Relaxed structures: Hf2ZrTiO8

Biaxial strain was applied to Hf2ZrTiO8 in the (001) plane. Positive strain is tensile. Indices refer to the conventional cell of the ordered crystal (C222). On the tetragonal axes of the simpler crystal in which Zr and Ti aren't told apart, (001) is of the type {110}. The atoms and the rest of the lattice relaxed, so that the only stress is the imposed one.

Hf2ZrTiO8 (C222), +3% biaxial strain in the (001) plane, relaxed in PBEsol (VASP):
{"group": "C222", "cell": {"a": 5.718, "b": 10.627, "c": 5.357}, "sites": [["Hf", "4k", 0.25, 0.25, 0.7453], ["O", "4g", 0, 0.1995, 0], ["O", "4h", 0, 0.305, 0.5], ["O", "8l", 0.2415, 0.4527, 0.7412], ["Ti", "2c", 0, 0.5, 0.5], ["Zr", "2a", 0, 0, 0]]}

Hf2ZrTiO8 (C222), +4.5% biaxial strain in the (001) plane, relaxed in PBEsol (VASP):
{"group": "C222", "cell": {"a": 5.802, "b": 10.782, "c": 5.254}, "sites": [["Hf", "4k", 0.25, 0.25, 0.7454], ["O", "4g", 0, 0.1977, 0], ["O", "4h", 0, 0.3059, 0.5], ["O", "8l", 0.241, 0.4511, 0.7416], ["Ti", "2c", 0, 0.5, 0.5], ["Zr", "2a", 0, 0, 0]]}

Hf2ZrTiO8 (C222), +4.5% biaxial strain in the (001) plane, other dimensions held, relaxed in PBEsol (VASP):
{"group": "C222", "cell": {"a": 5.802, "b": 10.782, "c": 5.561}, "sites": [["Hf", "4k", 0.25, 0.25, 0.745], ["O", "4g", 0, 0.1987, 0], ["O", "4h", 0, 0.3046, 0.5], ["O", "8l", 0.2419, 0.4514, 0.7408], ["Ti", "2c", 0, 0.5, 0.5], ["Zr", "2a", 0, 0, 0]]}
